Crystal record: Cd5SSe4 (Immm)

Cd5SSe4 was derived from Ge5SSe4 (Immm; itself made from GeSe by substitution) by replacing Ge by Cd.

Structure relaxed by r2SCAN in the program VASP. Relaxed separately: PBEsol (VASP) and the machine-learned potential PET-MAD-S 1.6.

Computing times, on virtual CPUs of a shared Intel Xeon server
Method | k-points | One run
r2SCAN (VASP) | 8×8×8 | 4.2 min on 6 CPUs
PBEsol (VASP) | 8×8×8 | 4 min on 2 CPUs
PET-MAD-S 1.6 | n/a | under 1 s on 1 CPU
One run is the wall time to compute the 10-atom cell from scratch, at fixed geometry with those k-points, plus any analysis of its bands, orbitals and charges, which differs between methods.

The formation energy's elemental references include the S8 molecule. The density of states is a broadened average over interpolated bands, and can be 20% or more from the value at the Fermi level itself.

The crystal is orthorhombic (Immm). Its primitive cell in POSCAR format:
Cd5SSe4
1.0
-3.9922 0 0
0 5.6532 0
1.9961 -2.8266 -9.9915
S Cd Se
1 5 4
Direct
0.5 0 0
0.2982 0.2982 0.5964
0.0946 0.0946 0.1892
0.9054 0.9054 0.8108
0.7018 0.7018 0.4036
0.5 0.5 0
0.0992 0.5992 0.1984
0.9008 0.4008 0.8016
0.6978 0.1978 0.3955
0.3022 0.8022 0.6045

Property | r2SCAN | PBEsol | PET-MAD-S 1.6
Band gap (eV) | 0.03 | 0.00 | n/a
Formation energy (eV/atom) | −0.655 | −0.476 | −0.674
Volume per atom (Å³) | 22.55 | 21.90 | 22.37
Bulk modulus (GPa) | n/a | n/a | 67
Density of states at E_F (states/eV per atom) | n/a | 0.30 | n/a

At 0 K, PET-MAD-S 1.6 finds no imaginary vibration in a supercell of 80 atoms.